Crystal record: Y2Fe12P7 (P-3)

The starting structure is that of Y2Rh12P7 (P-3), with Rh replaced by Fe.

VASP relaxed the atoms and the lattice in PBE, with PBE PAW potentials (P, Fe_pv, Y_sv), a 520 eV cutoff, Gaussian smearing of 0.1 eV and 4×4×7 k-points along the computed cell's own vectors. The spins are collinear and spin–orbit coupling is left out, so no moment has an orbital part. An atom's moment is the part within a sphere round it, so the atoms' moments needn't add up to the cell's. In a test, such moments on V to Ni lay typically 0.2 to 0.4 μB from measured ordered moments. In a test, a search of spin orders like the one below ended with antiparallel spins for three in four known antiferromagnets, and with parallel ones for seven in eight ferromagnets.

Computing times, on virtual CPUs of a shared Intel Xeon server
Method | k-points | Work | Runs | Total CPU time
PBE (VASP) | 4×4×7 | 1 cell of 21 atoms, relaxed | 5 | 7.2 h
A total includes any relaxation, mostly from another method's geometry, and further runs for band edges, spin states, other properties or references, whose cells and meshes can differ.

A machine-learned potential finds that the relaxed structure, once disturbed, distorts and gains about 38 meV per atom or more. The PBE formation energy is against the pure elements, each relaxed by the same method, and has no fitted corrections. In a test on known compounds, such values lay typically 0.05 eV per atom from measured enthalpies, and over 0.18 in one case of ten. It doesn't show whether the crystal is stable against other compounds.

The crystal is trigonal (P-3). Its 21-atom cell in JSON:
{"lattice_angstrom": [[9.0261, 0.0, 0.0], [-4.5131, 7.8168, 0.0], [0.0, 0.0, 3.606]], "species": ["P", "P", "P", "P", "P", "P", "P", "Fe", "Fe", "Fe", "Fe", "Fe", "Fe", "Fe", "Fe", "Fe", "Fe", "Fe", "Fe", "Y", "Y"], "fractional": [[0.0, 0.0, 0.0], [0.4019, 0.2862, 0.2534], [0.7138, 0.1156, 0.2534], [0.8844, 0.5981, 0.2534], [0.5981, 0.7138, 0.7466], [0.2862, 0.8844, 0.7466], [0.1156, 0.4019, 0.7466], [0.4343, 0.0494, 0.2527], [0.9506, 0.3849, 0.2527], [0.6151, 0.5657, 0.2527], [0.5657, 0.9506, 0.7473], [0.0494, 0.6151, 0.7473], [0.3849, 0.4343, 0.7473], [0.1442, 0.2604, 0.2416], [0.7396, 0.8838, 0.2416], [0.1162, 0.8558, 0.2416], [0.8558, 0.7396, 0.7584], [0.2604, 0.1162, 0.7584], [0.8838, 0.1442, 0.7584], [0.3333, 0.6667, 0.2462], [0.6667, 0.3333, 0.7538]]}

Spin moments in μB, in the same order of atoms:
PBE: −0.01 −0.02 −0.02 −0.02 −0.02 −0.02 −0.02 0.89 0.89 0.89 0.89 0.89 0.89 0.07 0.07 0.07 0.07 0.07 0.07 −0.05 −0.05

Property | Method and value
Net spin moment of the 21-atom cell | PBE gives 5.44 μB
Formation energy | PBE gives −0.692 eV/atom
Volume | PBE gives 12.12 Å³ per atom

In PBE the state given has parallel spins, and no gap or one of under 0.1 eV. Its spins started with sizes of 3 μB on Fe. The crystal was first relaxed from a start with parallel spins, and two other patterns of signs were then tried at that geometry. The first state is the one given. The nearest other had antiparallel spins that don't cancel, with a net moment of 1.93 μB for this cell, and lay 4 meV per atom of Fe above it. So small a difference leaves the true order open. The relaxation kept the symmetry of the atoms and their starting spins. Any distortions of under 0.02 Å were then averaged out.